Relaxed structures: Pb2Cd3SnSe6

In Pb2Cd3SnSe6, every Se atom was replaced by S or Te. Each began in the structure of Pb2Cd3SnSe6, and the atoms and the lattice relaxed within its symmetry.

Pb2Cd3SnSe6 (P3m1), unstable to distortion according to a learned potential, relaxed in PBEsol (VASP):
{"group": "P3m1", "cell": {"a": 4.132, "c": 20.217}, "sites": [["Cd", "1a", 0, 0, 0.8198], ["Cd", "1b", "1/3", "2/3", 0.5105], ["Cd", "1c", "2/3", "1/3", 0.665], ["Pb", "1b", "1/3", "2/3", 0.9872], ["Pb", "1c", "2/3", "1/3", 0.1698], ["Se", "1a", 0, 0, 0.0789], ["Se", "1a", 0, 0, 0.5867], ["Se", "1b", "1/3", "2/3", 0.262], ["Se", "1b", "1/3", "2/3", 0.7431], ["Se", "1c", "2/3", "1/3", 0.4334], ["Se", "1c", "2/3", "1/3", 0.8959], ["Sn", "1a", 0, 0, 0.3478]]}

Pb2Cd3SnSe6 (P3m1), unstable to distortion according to a learned potential, relaxed in MS-PBEl (VASP):
{"group": "P3m1", "cell": {"a": 4.187, "c": 20.502}, "sites": [["Cd", "1a", 0, 0, 0.8202], ["Cd", "1b", "1/3", "2/3", 0.5098], ["Cd", "1c", "2/3", "1/3", 0.6651], ["Pb", "1b", "1/3", "2/3", 0.9878], ["Pb", "1c", "2/3", "1/3", 0.1698], ["Se", "1a", 0, 0, 0.0792], ["Se", "1a", 0, 0, 0.5866], ["Se", "1b", "1/3", "2/3", 0.2614], ["Se", "1b", "1/3", "2/3", 0.7434], ["Se", "1c", "2/3", "1/3", 0.4326], ["Se", "1c", "2/3", "1/3", 0.8969], ["Sn", "1a", 0, 0, 0.3471]]}

Pb2Cd3SnSe6 (P3m1), unstable to distortion according to a learned potential, relaxed in LAK (VASP):
{"group": "P3m1", "cell": {"a": 4.266, "c": 20.968}, "sites": [["Cd", "1a", 0, 0, 0.8199], ["Cd", "1b", "1/3", "2/3", 0.5107], ["Cd", "1c", "2/3", "1/3", 0.6651], ["Pb", "1b", "1/3", "2/3", 0.9873], ["Pb", "1c", "2/3", "1/3", 0.1693], ["Se", "1a", 0, 0, 0.0786], ["Se", "1a", 0, 0, 0.5874], ["Se", "1b", "1/3", "2/3", 0.2613], ["Se", "1b", "1/3", "2/3", 0.7429], ["Se", "1c", "2/3", "1/3", 0.434], ["Se", "1c", "2/3", "1/3", 0.8957], ["Sn", "1a", 0, 0, 0.3476]]}

Pb2Cd3SnS6 (P3m1), relaxed in MS-PBEl (VASP):
{"group": "P3m1", "cell": {"a": 4.037, "c": 19.832}, "sites": [["Cd", "1a", 0, 0, 0.8193], ["Cd", "1b", "1/3", "2/3", 0.5111], ["Cd", "1c", "2/3", "1/3", 0.6649], ["Pb", "1b", "1/3", "2/3", 0.987], ["Pb", "1c", "2/3", "1/3", 0.1696], ["S", "1a", 0, 0, 0.0787], ["S", "1a", 0, 0, 0.5875], ["S", "1b", "1/3", "2/3", 0.2619], ["S", "1b", "1/3", "2/3", 0.7427], ["S", "1c", "2/3", "1/3", 0.4342], ["S", "1c", "2/3", "1/3", 0.8954], ["Sn", "1a", 0, 0, 0.3479]]}

Pb2Cd3SnTe6 (P3m1), unstable to distortion according to a learned potential, relaxed in PBEsol (VASP):
{"group": "P3m1", "cell": {"a": 4.382, "c": 21.419}, "sites": [["Cd", "1a", 0, 0, 0.821], ["Cd", "1b", "1/3", "2/3", 0.5094], ["Cd", "1c", "2/3", "1/3", 0.6649], ["Pb", "1b", "1/3", "2/3", 0.9885], ["Pb", "1c", "2/3", "1/3", 0.1696], ["Sn", "1a", 0, 0, 0.3464], ["Te", "1a", 0, 0, 0.0799], ["Te", "1a", 0, 0, 0.5856], ["Te", "1b", "1/3", "2/3", 0.2613], ["Te", "1b", "1/3", "2/3", 0.744], ["Te", "1c", "2/3", "1/3", 0.4308], ["Te", "1c", "2/3", "1/3", 0.8987]]}

Pb2Cd3SnTe6 (P3m1), unstable to distortion according to a learned potential, relaxed in MS-PBEl (VASP):
{"group": "P3m1", "cell": {"a": 4.429, "c": 21.624}, "sites": [["Cd", "1a", 0, 0, 0.8217], ["Cd", "1b", "1/3", "2/3", 0.5085], ["Cd", "1c", "2/3", "1/3", 0.6648], ["Pb", "1b", "1/3", "2/3", 0.9893], ["Pb", "1c", "2/3", "1/3", 0.1698], ["Sn", "1a", 0, 0, 0.3458], ["Te", "1a", 0, 0, 0.0802], ["Te", "1a", 0, 0, 0.5852], ["Te", "1b", "1/3", "2/3", 0.2608], ["Te", "1b", "1/3", "2/3", 0.7443], ["Te", "1c", "2/3", "1/3", 0.4299], ["Te", "1c", "2/3", "1/3", 0.8996]]}

Pb2Cd3SnS6 (P3m1), held on the lattice of Pb2Cd3SnSe6, relaxed in r2SCAN (VASP):
{"group": "P3m1", "cell": {"a": 4.173, "c": 20.486}, "sites": [["Cd", "1a", 0, 0, 0.8065], ["Cd", "1b", "1/3", "2/3", 0.5], ["Cd", "1c", "2/3", "1/3", 0.6529], ["Pb", "1b", "1/3", "2/3", 0.9779], ["Pb", "1c", "2/3", "1/3", 0.1613], ["S", "1a", 0, 0, 0.0868], ["S", "1a", 0, 0, 0.5988], ["S", "1b", "1/3", "2/3", 0.2712], ["S", "1b", "1/3", "2/3", 0.7525], ["S", "1c", "2/3", "1/3", 0.4469], ["S", "1c", "2/3", "1/3", 0.9031], ["Sn", "1a", 0, 0, 0.342]]}

Pb2Cd3SnS6 (P3m1), held on the lattice of Pb2Cd3SnSe6, relaxed in PBEsol (VASP) (doubtful: this method may have relaxed the cell to another structure than the given one):
{"group": "P3m1", "cell": {"a": 4.132, "c": 20.217}, "sites": [["Cd", "1a", 0, 0, 0.8187], ["Cd", "1b", "1/3", "2/3", 0.5104], ["Cd", "1c", "2/3", "1/3", 0.6644], ["Pb", "1b", "1/3", "2/3", 0.9861], ["Pb", "1c", "2/3", "1/3", 0.1689], ["S", "1a", 0, 0, 0.079], ["S", "1a", 0, 0, 0.588], ["S", "1b", "1/3", "2/3", 0.2623], ["S", "1b", "1/3", "2/3", 0.7437], ["S", "1c", "2/3", "1/3", 0.4352], ["S", "1c", "2/3", "1/3", 0.8957], ["Sn", "1a", 0, 0, 0.3478]]}

Pb2Cd3SnS6 (P3m1), held on the lattice of Pb2Cd3SnSe6, relaxed in MS-PBEl (VASP):
{"group": "P3m1", "cell": {"a": 4.187, "c": 20.503}, "sites": [["Cd", "1a", 0, 0, 0.8052], ["Cd", "1b", "1/3", "2/3", 0.4972], ["Cd", "1c", "2/3", "1/3", 0.651], ["Pb", "1b", "1/3", "2/3", 0.9781], ["Pb", "1c", "2/3", "1/3", 0.161], ["S", "1a", 0, 0, 0.0882], ["S", "1a", 0, 0, 0.5996], ["S", "1b", "1/3", "2/3", 0.2721], ["S", "1b", "1/3", "2/3", 0.7541], ["S", "1c", "2/3", "1/3", 0.4467], ["S", "1c", "2/3", "1/3", 0.9053], ["Sn", "1a", 0, 0, 0.3415]]}
